Relaxed structures: PtZrSe3Te

A uniaxial stress strained PtZrSe3Te along [001]. Positive strain is tensile. Indices refer to the conventional cell of the ordered crystal (Pm). The atoms and the rest of the lattice relaxed, so that the only stress is the imposed one.

PtZrSe3Te (Pm), -1.5% uniaxial strain along [001], relaxed in r2SCAN+rVV10 (VASP):
{"group": "Pm", "cell": {"a": 6.178, "b": 3.805, "c": 6.194, "beta": 91.11}, "sites": [["Pt", "1a", 0.9714, 0, 0.9926], ["Se", "1a", 0.6664, 0, 0.297], ["Se", "1b", 0.1433, 0.5, 0.2043], ["Se", "1b", 0.846, 0.5, 0.7404], ["Te", "1a", 0.3208, 0, 0.7387], ["Zr", "1b", 0.552, 0.5, 0.0271]]}

PtZrSe3Te (Pm), -1.5% uniaxial strain along [001], relaxed in rev-vdW-DF2 (VASP):
{"group": "Pm", "cell": {"a": 6.1, "b": 3.794, "c": 6.151, "beta": 91.21}, "sites": [["Pt", "1a", 0.9924, 0, 0.9673], ["Se", "1a", 0.3095, 0, 0.6604], ["Se", "1b", 0.2083, 0.5, 0.1458], ["Se", "1b", 0.7306, 0.5, 0.8461], ["Te", "1a", 0.7318, 0, 0.3234], ["Zr", "1b", 0.0274, 0.5, 0.557]]}

PtZrSe3Te (Pm), -0.75% uniaxial strain along [001], relaxed in r2SCAN+rVV10 (VASP):
{"group": "Pm", "cell": {"a": 6.179, "b": 3.799, "c": 6.224, "beta": 90.79}, "sites": [["Pt", "1a", 0.9926, 0, 0.9719], ["Se", "1a", 0.297, 0, 0.6661], ["Se", "1b", 0.2039, 0.5, 0.1431], ["Se", "1b", 0.7405, 0.5, 0.8464], ["Te", "1a", 0.7391, 0, 0.3209], ["Zr", "1b", 0.0269, 0.5, 0.5516]]}

PtZrSe3Te (Pm), -0.75% uniaxial strain along [001], relaxed in rev-vdW-DF2 (VASP):
{"group": "Pm", "cell": {"a": 6.085, "b": 3.786, "c": 6.197, "beta": 90.88}, "sites": [["Pt", "1a", 0.9924, 0, 0.9676], ["Se", "1a", 0.3099, 0, 0.6599], ["Se", "1b", 0.2078, 0.5, 0.1458], ["Se", "1b", 0.7305, 0.5, 0.8464], ["Te", "1a", 0.732, 0, 0.3236], ["Zr", "1b", 0.0274, 0.5, 0.5567]]}

PtZrSe3Te (Pm), +0.75% uniaxial strain along [001], relaxed in r2SCAN+rVV10 (VASP):
{"group": "Pm", "cell": {"a": 6.145, "b": 3.786, "c": 6.318, "beta": 90.27}, "sites": [["Pt", "1a", 0.9926, 0, 0.9729], ["Se", "1a", 0.2973, 0, 0.6659], ["Se", "1b", 0.2032, 0.5, 0.1432], ["Se", "1b", 0.7407, 0.5, 0.8467], ["Te", "1a", 0.7395, 0, 0.3206], ["Zr", "1b", 0.0267, 0.5, 0.5507]]}

PtZrSe3Te (Pm), +0.75% uniaxial strain along [001], relaxed in rev-vdW-DF2 (VASP):
{"group": "Pm", "cell": {"a": 6.052, "b": 3.77, "c": 6.29, "beta": 90.3}, "sites": [["Pt", "1a", 0.9924, 0, 0.9682], ["Se", "1a", 0.3108, 0, 0.6592], ["Se", "1b", 0.2068, 0.5, 0.1458], ["Se", "1b", 0.7306, 0.5, 0.8469], ["Te", "1a", 0.7323, 0, 0.3237], ["Zr", "1b", 0.0272, 0.5, 0.5561]]}

PtZrSe3Te (Pm), +1.5% uniaxial strain along [001], relaxed in r2SCAN+rVV10 (VASP):
{"group": "Pm", "cell": {"a": 6.127, "b": 3.781, "c": 6.365, "beta": 90.03}, "sites": [["Pt", "1a", 0.9926, 0, 0.9735], ["Se", "1a", 0.2974, 0, 0.6658], ["Se", "1b", 0.2029, 0.5, 0.1432], ["Se", "1b", 0.7409, 0.5, 0.8469], ["Te", "1a", 0.7397, 0, 0.3204], ["Zr", "1b", 0.0266, 0.5, 0.5502]]}

PtZrSe3Te (Pm), +1.5% uniaxial strain along [001], relaxed in rev-vdW-DF2 (VASP):
{"group": "Pm", "cell": {"a": 6.035, "b": 3.763, "c": 6.337, "beta": 90.04}, "sites": [["Pt", "1a", 0.9923, 0, 0.9686], ["Se", "1a", 0.3113, 0, 0.6588], ["Se", "1b", 0.2063, 0.5, 0.1459], ["Se", "1b", 0.7306, 0.5, 0.8471], ["Te", "1a", 0.7324, 0, 0.3238], ["Zr", "1b", 0.0271, 0.5, 0.5558]]}

PtZrSe3Te (Pm), +1.5% uniaxial strain along [001], other dimensions held, relaxed in r2SCAN+rVV10 (VASP):
{"group": "Pm", "cell": {"a": 6.162, "b": 3.792, "c": 6.366, "beta": 90.51}, "sites": [["Pt", "1a", 0.9926, 0, 0.9737], ["Se", "1a", 0.2951, 0, 0.6679], ["Se", "1b", 0.2017, 0.5, 0.1443], ["Se", "1b", 0.7427, 0.5, 0.8453], ["Te", "1a", 0.7414, 0, 0.3186], ["Zr", "1b", 0.0264, 0.5, 0.5503]]}

PtZrSe3Te (Pm), +1.5% uniaxial strain along [001], other dimensions held, relaxed in rev-vdW-DF2 (VASP):
{"group": "Pm", "cell": {"a": 6.069, "b": 3.778, "c": 6.338, "beta": 90.58}, "sites": [["Pt", "1a", 0.9925, 0, 0.969], ["Se", "1a", 0.3082, 0, 0.6619], ["Se", "1b", 0.2055, 0.5, 0.1471], ["Se", "1b", 0.7324, 0.5, 0.845], ["Te", "1a", 0.7346, 0, 0.3213], ["Zr", "1b", 0.0269, 0.5, 0.5557]]}
